Relaxed structures: BiSb3Te6

In BiSb3Te6, one Sb atom in 9 (site 3 of 3) was replaced by Si or Cd. All runs used one cell of 30 atoms, in which the atoms and the lattice relaxed.

Si substituting for Sb (site 3 of 3) in BiSb3Te6 (Cm), 1 in 9, spin-polarized, relaxed in PBE+D3(BJ) (VASP):
30
Lattice="-6.3875 -3.6879 -0.0053 -0.0028 -7.3709 -0.0026 2.1416 1.2365 20.0213" pbc="T T T"
Te -4.25 -7.378 0.08
Te -2.13 -3.675 0.082
Te -0.007 -0.004 0.086
Sb -2.131 -6.139 2.05
Sb -4.259 -2.459 2.049
Sb 0.003 -2.459 2.053
Te -4.268 -4.919 3.772
Te -0.009 -4.92 3.775
Te -2.13 -1.23 3.772
Te -4.251 -7.368 6.34
Te -2.122 -3.68 6.343
Te 0.009 0.005 6.391
Sb -2.154 -6.124 8.098
Sb 0.004 -2.487 8.101
Sb -4.225 -2.439 8.103
Te -0.001 -4.998 10.058
Te -4.332 -4.873 10.055
Te -2.05 -1.184 10.054
Sb -4.258 -7.37 11.928
Sb -2.127 -3.685 11.93
Si 0.003 0.002 11.94
Te -1.961 -6.24 13.519
Te -4.432 -2.559 13.528
Te 0 -2.261 13.522
Te -4.207 -4.918 16.186
Te 0.022 -4.867 16.188
Te -2.137 -1.234 16.187
Bi -4.243 -7.362 18.013
Bi -2.112 -3.677 18.015
Bi 0.016 0.009 17.966

Cd substituting for Sb (site 3 of 3) in BiSb3Te6 (Cm), 1 in 9, relaxed in PBE+D3(BJ) (VASP):
30
Lattice="-6.4193 -3.7062 -0.0035 0.0059 -7.4226 -0.0018 2.1479 1.2401 19.9256" pbc="T T T"
Te -4.285 -7.415 0.084
Te -2.139 -3.72 0.086
Te 0.006 0.003 0.095
Sb -2.132 -6.188 2.046
Sb -4.273 -2.467 2.026
Sb 0 -2.469 2.048
Te -4.276 -4.951 3.748
Te 0 -4.944 3.749
Te -2.14 -1.236 3.763
Te -4.278 -7.415 6.291
Te -2.135 -3.714 6.293
Te 0.017 0.01 6.311
Sb -2.141 -6.175 8.023
Sb -4.265 -2.463 8.026
Sb 0.007 -2.483 8.025
Te 0.008 -4.991 9.937
Te -4.312 -4.92 9.936
Te -2.08 -1.201 9.958
Sb -4.277 -7.415 11.899
Sb -2.134 -3.713 11.901
Cd -0.007 -0.004 11.943
Te -2.159 -6.174 13.535
Te -4.274 -2.468 13.536
Te -0.001 -2.499 13.536
Te 0.02 -4.963 16.128
Te -4.282 -4.924 16.126
Te -2.112 -1.219 16.117
Bi -4.264 -7.41 17.916
Bi -2.124 -3.704 17.918
Bi 0.012 0.007 17.929
